Computed properties of BaGeTe2 (R-3m)

This crystal was built from CaGeTe2 (R-3m) by replacing Ca by Ba.

Method
The geometry is from r2SCAN (VASP, 520 eV cutoff) under symmetry constraints. Single-point runs followed with the hybrid HSE06 (VASP). Values from PBEsol (Quantum ESPRESSO) follow a separate relaxation.

Computing times, on virtual CPUs of a shared Intel Xeon server
Method | k-points | One run
r2SCAN (VASP) | 7×7×7 | not given
PBEsol (Quantum ESPRESSO) | 7×7×7 | not given
rSCAN (GPAW) | 7×7×7 | 6.5 min on 2 CPUs
TASK (GPAW) | 7×7×7 | 3.5 min on 2 CPUs
SCAN0 (VASP) | 4×4×4 | not given
HSE06 (VASP) | 4×4×4 | not given
One run is the wall time to compute the 4-atom cell from scratch, at fixed geometry with those k-points, plus any analysis of its bands, orbitals and charges, which differs between methods. Semilocal runs correct the energies, forces and stresses of HSE06 (VASP) for a coarse k-mesh, and a single run's time leaves them out.

Spin-orbit coupling is left out of the properties listed below, though the crystal holds Te. A static permittivity above about 25 can be sensitive to the pseudopotential for Ba. Programs then differ by 10 to 40%, and two that agree can share an error. The HSE06 k-mesh is coarse, which can put its gap about 0.05 eV off.

Properties
Property | Method and value
Band gap (eV) | r2SCAN gives 1.67, HSE06 gives 1.95, PBEsol gives 1.34
Formation energy (eV/atom) | r2SCAN gives −0.930, PBEsol gives −0.818
Volume per atom (Å³) | r2SCAN gives 35.12, PBEsol gives 33.52
Mean static permittivity | PBEsol gives 46.3
Bulk modulus (GPa) | PBEsol gives 41

In r2SCAN the gap is indirect; the valence edge is mainly Te p; the conduction edge is mainly Ge p and Te s. SCAN0 typically makes a semiconductor's gap 0.7 eV too wide. The hybrid SCAN0 in the program VASP disagrees on the band gap, giving 2.72 eV.

Stability
At 0 K, r2SCAN finds it unstable, with imaginary vibration at the zone centre (down to 29i cm⁻¹), though PBEsol finds no imaginary vibration at the zone centre.

Structure
{"space_group": "R-3m (No. 166, hexagonal axes)", "abc_angstrom": [4.598, 4.598, 23.014], "angles": [90, 90, 120], "sites": [["Ba", "3a", 0, 0, 0], ["Ge", "3b", 0, 0, 0.5], ["Te", "6c", 0, 0, 0.2367]]}